Crystal record: LaSmCuO4 (I4mm)

The starting structure is that of Sm2CuO4 (I4/mmm), with 1/2 of the Sm replaced by La in one ordered arrangement.

How was it computed?
PBE: plane-wave DFT (VASP), gave the structure
MACE-MPA-0: machine-learned potential, relaxed for itself

Computing times, on virtual CPUs of a shared server
Method | k-points | One run
PBE (VASP) | 9×9×9 | 5.8 min on 16 CPUs
MACE-MPA-0 | n/a | under 1 s on 1 CPU
One run is the wall time to compute the 7-atom cell from scratch, at fixed geometry with those k-points, plus any analysis of its bands, orbitals and charges, which differs between methods.

The density of states is a broadened average over interpolated bands, and can be 20% or more from the value at the Fermi level itself. PBE often misses the gap of magnetic compounds like this one. PBE: Without U the 4f levels lie too near the Fermi level. The spins were started parallel, and another order may lie lower.

Where are the atoms?
data_LaSmCuO4
_symmetry_space_group_name_H-M 'I4mm'
_symmetry_Int_Tables_number 107
_cell_length_a 3.97
_cell_length_b 3.97
_cell_length_c 12.329
_cell_angle_alpha 90
_cell_angle_beta 90
_cell_angle_gamma 90
loop_
_atom_site_label
_atom_site_fract_x
_atom_site_fract_y
_atom_site_fract_z
O1 0 0.5 0.2548
O2 0 0.5 0.495
Cu1 0 0 0.9943
La1 0 0 0.6505
Sm1 0 0 0.3554

What is known of its stability?
At 0 K, MACE-MPA-0 finds no imaginary vibration in a supercell of 56 atoms.

What does the calculation predict?
Formation energy (eV/atom): PBE gives −2.527, MACE-MPA-0 gives −2.782
Spin moment per atom (μB): PBE gives 0.69
Volume per atom (Å³): PBE gives 13.88, MACE-MPA-0 gives 13.99
Bulk modulus (GPa): MACE-MPA-0 gives 130
Density of states at E_F (states/eV per atom): PBE gives 0.77

It has no band gap in PBE, and the states at the Fermi level are mainly Sm f.